Relaxed structures: PbCdTe2

In PbCdTe2, every Te atom was replaced by S or Se. Each began in the structure of PbCdTe2, and the atoms and the lattice relaxed within its symmetry.

PbCdTe2 (P-6m2), unstable to distortion according to a learned potential, relaxed in PBE+D3(BJ) (GPAW):
{"group": "P-6m2", "cell": {"a": 4.524, "c": 17.478}, "sites": [["Cd", "2g", 0, 0, 0.0891], ["Pb", "2h", "1/3", "2/3", 0.3966], ["Te", "2g", 0, 0, 0.3072], ["Te", "2h", "1/3", "2/3", 0.1344]]}

PbCdS2 (P-6m2), unstable to distortion according to a learned potential, relaxed in PBE+D3(BJ) (GPAW):
{"group": "P-6m2", "cell": {"a": 4.177, "c": 16.455}, "sites": [["Cd", "2g", 0, 0, 0.1322], ["Pb", "2h", "1/3", "2/3", 0.383], ["S", "2g", 0, 0, 0.3046], ["S", "2h", "1/3", "2/3", 0.1084]]}
